Tetragonal BaCo2Pb2 from first principles

BaCo2Pb2 was built from BaCo2Ge2 (I4/mmm) by replacing Ge by Pb.

How was it computed?
Structure relaxed by PBEsol in the program VASP. Also run on that structure: MS0 (VASP) and r2SCAN (GPAW). Relaxed separately: the machine-learned potential PET-OMat-S.

Computing times, on virtual CPUs of a shared AMD EPYC server
Method | k-points | One run
PBEsol (VASP) | 10×10×10 | not given
MS0 (VASP) | 10×10×10 | not given
r2SCAN (GPAW) | 10×10×10 | 12 min on 8 CPUs
PET-OMat-S | n/a | under 1 s on 1 CPU
One run is the wall time to compute the 5-atom cell from scratch, at fixed geometry with those k-points, plus any analysis of its bands, orbitals and charges, which differs between methods.

A machine-learned potential finds that this structure, once disturbed, distorts and gains at least 90 meV per atom. MS0 is the first meta-GGA “made simple”. The density of states is a broadened average over interpolated bands, and can be 20% or more from the value at the Fermi level itself. Bulk BaCo2Pb2 was computed with parallel spins. At its relaxed geometry under PBEsol, the lower of two antiparallel starts ends within 15 meV per magnetic atom, so the true order is left open.

Where are the atoms?
The crystal is tetragonal (I4/mmm). Its primitive cell in fractional coordinates:
a, b, c = 4.531, 4.531, 6.539 Å; α, β, γ = 110.27°, 110.27°, 90°
Co 0.75 0.25 0.5
Co 0.25 0.75 0.5
Pb 0.6463 0.6463 0.2926
Pb 0.3537 0.3537 0.7074
Ba 0 0 0

What is known of its stability?
At 0 K, PET-OMat-S finds it unstable against strain. In PBEsol it is unstable against its elements.

What does the calculation predict?
Formation energy (eV/atom): PBEsol gives 0.078, PET-OMat-S gives 0.108
Spin moment per atom (μB): PBEsol gives 0.20, MS0 gives 0.70, r2SCAN gives 0.58
Volume per atom (Å³): PBEsol gives 23.40, PET-OMat-S gives 24.84
Density of states at E_F (states/eV per atom): PBEsol gives 0.77, MS0 gives 0.80, r2SCAN gives 1.01

It has no band gap in PBEsol, and the states at the Fermi level are mainly Co d.